Relaxed structures: Nb2AlC

In Nb2AlC, one Al atom in 8 was replaced by Cr, Mo or Ru. All runs used one cell of 32 atoms, in which the atoms and the lattice relaxed.

Cr substituting for Al in Nb2AlC (P63/mmc), 1 in 8, spin-polarized, relaxed in r2SCAN:
{"group": "P-6m2", "cell": {"a": 6.21, "c": 14.01}, "sites": [["Al", "1f", "2/3", "1/3", 0.5], ["Al", "3j", 0.5002, 0.0004, 0], ["Al", "3k", 0.1657, 0.3315, 0.5], ["C", "2h", "1/3", "2/3", 0.2508], ["C", "6n", 0.3343, 0.1672, 0.2504], ["Cr", "1a", 0, 0, 0], ["Nb", "2g", 0, 0, 0.339], ["Nb", "2i", "2/3", "1/3", 0.1619], ["Nb", "6n", 0.1673, 0.3345, 0.1626], ["Nb", "6n", 0.5002, 0.0004, 0.3401]]}

Cr substituting for Al in Nb2AlC (P63/mmc), 1 in 8, spin-polarized, relaxed in PBEsol:
{"group": "P-6m2", "cell": {"a": 6.182, "c": 13.86}, "sites": [["Al", "1f", "2/3", "1/3", 0.5], ["Al", "3j", 0.5004, 0.0008, 0], ["Al", "3k", 0.166, 0.332, 0.5], ["C", "2h", "1/3", "2/3", 0.2498], ["C", "6n", 0.3345, 0.1672, 0.2498], ["Cr", "1a", 0, 0, 0], ["Nb", "2g", 0, 0, 0.3381], ["Nb", "2i", "2/3", "1/3", 0.1618], ["Nb", "6n", 0.1667, 0.3333, 0.1616], ["Nb", "6n", 0.5, 0.0001, 0.3391]]}

Cr substituting for Al in Nb2AlC (P63/mmc), 1 in 8, spin-polarized, relaxed in r2SCAN+rVV10:
{"group": "P-6m2", "cell": {"a": 6.197, "c": 13.986}, "sites": [["Al", "1f", "2/3", "1/3", 0.5], ["Al", "3j", 0.5003, 0.0005, 0], ["Al", "3k", 0.1658, 0.3316, 0.5], ["C", "2h", "1/3", "2/3", 0.2508], ["C", "6n", 0.3343, 0.1672, 0.2504], ["Cr", "1a", 0, 0, 0], ["Nb", "2g", 0, 0, 0.3391], ["Nb", "2i", "2/3", "1/3", 0.1617], ["Nb", "6n", 0.1672, 0.3344, 0.1623], ["Nb", "6n", 0.5002, 0.0004, 0.3402]]}

Mo substituting for Al in Nb2AlC (P63/mmc), 1 in 8, relaxed in r2SCAN:
{"group": "P-6m2", "cell": {"a": 6.208, "c": 14.0}, "sites": [["Al", "1f", "2/3", "1/3", 0.5], ["Al", "3j", 0.0085, 0.5042, 0], ["Al", "3k", 0.166, 0.332, 0.5], ["C", "2h", "1/3", "2/3", 0.2511], ["C", "6n", 0.3358, 0.1679, 0.2505], ["Mo", "1a", 0, 0, 0], ["Nb", "2g", 0, 0, 0.3388], ["Nb", "2i", "2/3", "1/3", 0.1618], ["Nb", "6n", 0.1664, 0.3329, 0.1621], ["Nb", "6n", 0.5001, 0.0002, 0.34]]}

Mo substituting for Al in Nb2AlC (P63/mmc), 1 in 8, relaxed in PBEsol:
{"group": "P-6m2", "cell": {"a": 6.179, "c": 13.892}, "sites": [["Al", "1f", "2/3", "1/3", 0.5], ["Al", "3j", 0.0066, 0.5033, 0], ["Al", "3k", 0.1661, 0.3322, 0.5], ["C", "2h", "1/3", "2/3", 0.2508], ["C", "6n", 0.3355, 0.1678, 0.2504], ["Mo", "1a", 0, 0, 0], ["Nb", "2g", 0, 0, 0.3382], ["Nb", "2i", "2/3", "1/3", 0.1621], ["Nb", "6n", 0.1663, 0.3326, 0.1623], ["Nb", "6n", 0.5001, 0.0002, 0.3394]]}

Mo substituting for Al in Nb2AlC (P63/mmc), 1 in 8, relaxed in r2SCAN+rVV10:
{"group": "P-6m2", "cell": {"a": 6.195, "c": 13.98}, "sites": [["Al", "1f", "2/3", "1/3", 0.5], ["Al", "3j", 0.0084, 0.5042, 0], ["Al", "3k", 0.1661, 0.3321, 0.5], ["C", "2h", "1/3", "2/3", 0.2511], ["C", "6n", 0.3357, 0.1679, 0.2505], ["Mo", "1a", 0, 0, 0], ["Nb", "2g", 0, 0, 0.339], ["Nb", "2i", "2/3", "1/3", 0.1616], ["Nb", "6n", 0.1664, 0.3329, 0.1619], ["Nb", "6n", 0.5001, 0.0002, 0.3402]]}

Ru substituting for Al in Nb2AlC (P63/mmc), 1 in 8, relaxed in r2SCAN:
{"group": "P-6m2", "cell": {"a": 6.213, "c": 13.918}, "sites": [["Al", "1f", "2/3", "1/3", 0.5], ["Al", "3j", 0.5028, 0.0056, 0], ["Al", "3k", 0.1655, 0.3309, 0.5], ["C", "2h", "1/3", "2/3", 0.2483], ["C", "6n", 0.3344, 0.1672, 0.2493], ["Nb", "2g", 0, 0, 0.3377], ["Nb", "2i", "2/3", "1/3", 0.1625], ["Nb", "6n", 0.0006, 0.5003, 0.3391], ["Nb", "6n", 0.1659, 0.3319, 0.16], ["Ru", "1a", 0, 0, 0]]}

Ru substituting for Al in Nb2AlC (P63/mmc), 1 in 8, relaxed in PBEsol:
{"group": "P-6m2", "cell": {"a": 6.186, "c": 13.811}, "sites": [["Al", "1f", "2/3", "1/3", 0.5], ["Al", "3j", 0.5024, 0.0047, 0], ["Al", "3k", 0.1656, 0.3313, 0.5], ["C", "2h", "1/3", "2/3", 0.2482], ["C", "6n", 0.3345, 0.1672, 0.2492], ["Nb", "2g", 0, 0, 0.3371], ["Nb", "2i", "2/3", "1/3", 0.1624], ["Nb", "6n", 0.0005, 0.5003, 0.3384], ["Nb", "6n", 0.1657, 0.3315, 0.1605], ["Ru", "1a", 0, 0, 0]]}

Ru substituting for Al in Nb2AlC (P63/mmc), 1 in 8, relaxed in r2SCAN+rVV10:
{"group": "P-6m2", "cell": {"a": 6.199, "c": 13.898}, "sites": [["Al", "1f", "2/3", "1/3", 0.5], ["Al", "3j", 0.5028, 0.0055, 0], ["Al", "3k", 0.1656, 0.3312, 0.5], ["C", "2h", "1/3", "2/3", 0.2483], ["C", "6n", 0.3344, 0.1672, 0.2493], ["Nb", "2g", 0, 0, 0.3379], ["Nb", "2i", "2/3", "1/3", 0.1623], ["Nb", "6n", 0.0006, 0.5003, 0.3393], ["Nb", "6n", 0.1659, 0.3318, 0.1598], ["Ru", "1a", 0, 0, 0]]}
